Relaxed structures: In3SnBi

In In3SnBi, one In atom in 18 (next to 3 Bi, 6 In and 3 Sn) was replaced by Ga or Cd. All runs used one cell of 30 atoms, in which the atoms and the lattice relaxed.

In3SnBi (C2/m), relaxed in PBEsol (doubtful: the k-mesh, or the interpolation on it, may be too coarse):
{"group": "C2/m", "cell": {"a": 11.429, "b": 4.468, "c": 10.644, "beta": 92.55}, "sites": [["Bi", "4i", 0.0306, 0.5, 0.8372], ["In", "4i", 0.1532, 0, 0.045], ["In", "4i", 0.1558, 0.5, 0.5603], ["In", "4i", 0.2451, 0, 0.7532], ["Sn", "4i", 0.0608, 0, 0.3673]]}

Ga substituting for In (next to 3 Bi, 6 In and 3 Sn) in In3SnBi (C2/m), 1 in 18, relaxed in PBEsol (doubtful: the k-mesh, or the interpolation on it, may be too coarse):
30
Lattice="5.3558 -6.9348 0.2915 -5.3558 -6.9348 -0.2915 0.2845 0 -10.8214" pbc="T T T"
In -3.35 -6.935 -10.525
In 1.891 -9.237 -10.207
In 1.891 -4.632 -10.207
Bi -0.187 -11.596 -9.153
Bi -0.187 -2.274 -9.153
Bi -0.164 -6.935 -9.097
In -2.397 -9.255 -8.252
In -2.397 -4.615 -8.252
In 2.939 -6.935 -7.924
Sn -4.535 -6.935 -7.18
Sn 0.777 -9.279 -6.862
Sn 0.777 -4.591 -6.862
In -1.474 -11.57 -6.057
In -1.474 -2.299 -6.057
In -1.46 -6.935 -5.992
In 1.73 -6.935 -4.761
In 1.787 -11.584 -4.744
In 1.787 -2.286 -4.744
Sn -0.509 -9.292 -3.918
Sn -0.509 -4.577 -3.918
Sn 4.855 -6.935 -3.649
Ga -2.649 -6.935 -2.943
In 2.671 -9.191 -2.562
In 2.671 -4.679 -2.562
Bi 0.562 -11.654 -1.693
Bi 0.27 -6.935 -1.711
Bi 0.562 -2.215 -1.693
In -1.641 -9.318 -0.651
In -1.641 -4.551 -0.651
In 3.671 -6.935 -0.341

Cd substituting for In (next to 3 Bi, 6 In and 3 Sn) in In3SnBi (C2/m), 1 in 18, relaxed in PBEsol (doubtful: the k-mesh, or the interpolation on it, may be too coarse):
30
Lattice="5.3294 -7.1313 0.2255 -5.3294 -7.1313 -0.2255 0.397 0 -10.6337" pbc="T T T"
In -3.237 -7.131 -10.312
In 1.969 -9.47 -10.057
In 1.969 -4.793 -10.057
Bi -0.049 -11.946 -8.962
Bi -0.13 -7.131 -8.954
Bi -0.049 -2.317 -8.962
In -2.267 -9.55 -8.069
In -2.267 -4.712 -8.069
In 3.023 -7.131 -7.834
Sn -4.417 -7.131 -6.978
Sn 0.849 -9.531 -6.769
Sn 0.849 -4.732 -6.769
In -1.39 -11.941 -5.922
In -1.356 -7.131 -5.866
In -1.39 -2.322 -5.922
In 1.86 -11.892 -4.719
In 1.753 -7.131 -4.687
In 1.86 -2.371 -4.719
Sn -0.439 -9.618 -3.848
Sn -0.439 -4.645 -3.848
Sn 4.893 -7.131 -3.614
Cd -2.673 -7.131 -2.893
In 2.657 -9.436 -2.539
In 2.657 -4.826 -2.539
Bi 0.564 -11.964 -1.674
Bi 0.187 -7.131 -1.715
Bi 0.564 -2.299 -1.674
In -1.632 -9.612 -0.585
In -1.632 -4.65 -0.585
In 3.668 -7.131 -0.367
